Computed properties of NiCuAl3 (Imm2)

The starting structure is that of Al (Fm-3m), with 1/5 of the Al replaced by Ni and 1/5 of the Al replaced by Cu in one ordered arrangement.

The geometry is from r2SCAN (VASP, 500 eV cutoff) under symmetry constraints. Values from the machine-learned potential PET-OMat-S follow a separate relaxation.

Computing times, on virtual CPUs of a shared AMD EPYC server
Method | k-points | One run
r2SCAN (VASP) | 12×12×12 | not given
r2SCAN (GPAW) | 12×12×12 | 14 min on 8 CPUs
M11-L (VASP) | 12×12×12 | not given
rSCAN (VASP) | 12×12×12 | not given
PET-OMat-S | n/a | under 1 s on 1 CPU
PBEsol+DMFT (w2dynamics) | 12×12×12 | not given
One run is the wall time to compute the 5-atom cell from scratch, at fixed geometry with those k-points, plus any analysis of its bands, orbitals and charges, which differs between methods. DMFT's k-points and times are for primitive cells, which can have fewer atoms, and one run covers its bands and all the iterations of its loop.

The properties listed below are for a state with no moment on Ni. The density of states is a broadened average over interpolated bands, and can be 20% or more from the value at the Fermi level itself.

data_NiCuAl3
_symmetry_space_group_name_H-M 'Imm2'
_symmetry_Int_Tables_number 44
_cell_length_a 2.893
_cell_length_b 3.174
_cell_length_c 14.167
_cell_angle_alpha 90
_cell_angle_beta 90
_cell_angle_gamma 90
loop_
_atom_site_label
_atom_site_fract_x
_atom_site_fract_y
_atom_site_fract_z
Al1 0 0 0.5965
Al2 0 0 0.7946
Al3 0 0 0.4107
Ni1 0 0 0.9976
Cu1 0 0 0.2005

Formation energy (eV/atom): r2SCAN gives −0.306, PET-OMat-S gives −0.286
Volume per atom (Å³): r2SCAN gives 13.01, PET-OMat-S gives 13.36
Bulk modulus (GPa): PET-OMat-S gives 121
Density of states at E_F (states/eV per atom): r2SCAN gives 0.27

It has no band gap in r2SCAN. RPA@r2SCAN in the program VASP has no result, as it didn't converge within the allowed steps. The force field EAM has no result, as it relaxes the crystal to another structure. Dynamical mean-field theory (PBEsol+DMFT in w2dynamics; U = 8.5 eV and J = 0.93 eV on Ni d) describes the paramagnet at 600 K. Such results depend on U and J. The paramagnet is a Fermi liquid. It has a mass enhancement of 1.0 and no large unscreened d moment.

At 0 K, PET-OMat-S finds no imaginary vibration in a supercell of 80 atoms.